In3GaN3As (Amm2)

This crystal was modelled from In3GaP3As (Amm2; itself made from In4P3As by substitution) by replacing P by N.

Method
We optimised the atoms and lattice with plane-wave PBEsol in Quantum ESPRESSO, keeping the symmetry. For comparison we relaxed it with the machine-learned potential PET-OMAD-S.

Computing times, on virtual CPUs of a shared server
Method | k-points | One run
PBEsol (Quantum ESPRESSO) | 6×4×4 | 1.8 min on 4 CPUs
PET-OMAD-S | n/a | under 1 s on 1 CPU
One run is the wall time to compute the 8-atom cell from scratch, at fixed geometry with those k-points, plus any analysis of its bands, orbitals and charges, which differs between methods.

Structure
Orthorhombic, Amm2 (No. 38), with a = 3.647 Å, b = 7.238 Å, c = 10.330 Å
N 4d (0, 0.264, 0.1200), 2b (1/2, 0, 0.8775)
Ga 2a (0, 0, 0.5267)
As 2b (1/2, 0, 0.3842)
In 2a (0, 0, 0.9976), 4e (1/2, 0.275, 0.2370)

Ga has 2 As at 2.34 and 2 N at 1.96 Å.

Properties
Property | PBEsol | PET-OMAD-S
Formation energy (eV/atom) | −0.022 | −0.016
Volume per atom (Å³) | 17.04 | 17.14
Bulk modulus (GPa) | n/a | 106

It has no band gap in PBEsol. The tight-binding model GFN1-xTB disagrees on the bulk modulus, giving 73 GPa.

Stability
At 0 K, PET-OMAD-S finds no imaginary vibration in a supercell of 64 atoms.